Relaxed structures: ZrSe2

Films of ZrSe2 with (100) faces were cut to different thicknesses. Each has the bulk's composition, and bare surfaces. The in-plane lattice was held at the bulk's, and all atoms relaxed.

ZrSe2 (P21/c), relaxed in PBEsol:
{"group": "P2_1/c", "cell": {"a": 6.29, "b": 6.667, "c": 6.561, "beta": 98.29}, "sites": [["Se", "4e", 0.0849, 0.1271, 0.8082], ["Se", "4e", 0.416, 0.7253, 0.9986], ["Zr", "4e", 0.2916, 0.0621, 0.1976]]}

The (100) surface of ZrSe2 (P21/c), 6.4 Å film, relaxed in PBEsol:
12
Lattice="6.6657 0 0 0 6.5623 0 0 0 18.347" pbc="T T F"
Se 2.37 1.926 7.349
Se 0.963 5.207 7.349
Se 5.373 2.914 7.89
Se 4.625 6.195 7.89
Zr 0.282 0.961 8.601
Zr 3.05 4.242 8.601
Zr 3.615 1.334 9.746
Zr 6.383 4.615 9.746
Se 1.293 2.662 10.457
Se 2.04 5.943 10.457
Se 5.703 0.369 10.998
Se 4.296 3.65 10.998

The (100) surface of ZrSe2 (P21/c), 12.8 Å film, relaxed in PBEsol:
24
Lattice="6.6657 0 0 0 6.5623 0 0 0 24.7632" pbc="T T F"
Se 2.212 1.97 6.775
Se 1.121 5.251 6.775
Zr 0.552 0.819 8.261
Zr 2.781 4.1 8.261
Se 5.177 2.718 8.626
Se 4.821 5.999 8.626
Se 1.459 2.59 10.062
Se 1.874 5.871 10.062
Zr 3.791 1.186 10.51
Zr 6.208 4.467 10.51
Se 5.788 0.279 11.814
Se 4.21 3.56 11.814
Se 2.455 1.03 12.949
Se 0.878 4.311 12.949
Zr 0.458 0.123 14.253
Zr 2.875 3.404 14.253
Se 5.206 2 14.701
Se 4.792 5.281 14.701
Se 1.488 1.872 16.137
Se 1.844 5.153 16.137
Zr 3.885 0.49 16.502
Zr 6.114 3.771 16.502
Se 4.454 2.62 17.988
Se 5.545 5.901 17.988

The (100) surface of ZrSe2 (P21/c), 19.2 Å film, relaxed in PBEsol:
36
Lattice="6.6657 0 0 0 6.5623 0 0 0 31.1794" pbc="T T F"
Se 2.217 1.912 6.853
Se 1.116 5.193 6.853
Zr 0.554 0.762 8.338
Zr 2.779 4.044 8.338
Se 5.177 2.662 8.727
Se 4.822 5.943 8.727
Se 1.464 2.53 10.14
Se 1.869 5.811 10.14
Zr 3.782 1.127 10.608
Zr 6.217 4.408 10.608
Se 5.775 0.213 11.932
Se 4.224 3.494 11.932
Se 2.486 0.917 13.022
Se 0.847 4.199 13.022
Zr 0.433 0.011 14.298
Zr 2.9 3.292 14.298
Se 5.163 1.861 15.057
Se 4.836 5.142 15.057
Se 1.503 1.743 16.123
Se 1.83 5.024 16.123
Zr 3.765 0.312 16.881
Zr 6.233 3.593 16.881
Se 4.179 2.686 18.157
Se 5.819 5.967 18.157
Se 2.442 0.109 19.247
Se 0.891 3.391 19.247
Zr 2.884 2.476 20.572
Zr 0.449 5.758 20.572
Se 5.202 1.073 21.039
Se 4.797 4.354 21.039
Se 1.489 0.942 22.452
Se 1.844 4.223 22.452
Zr 6.112 2.841 22.842
Zr 3.887 6.122 22.842
Se 4.449 1.692 24.326
Se 5.55 4.973 24.326
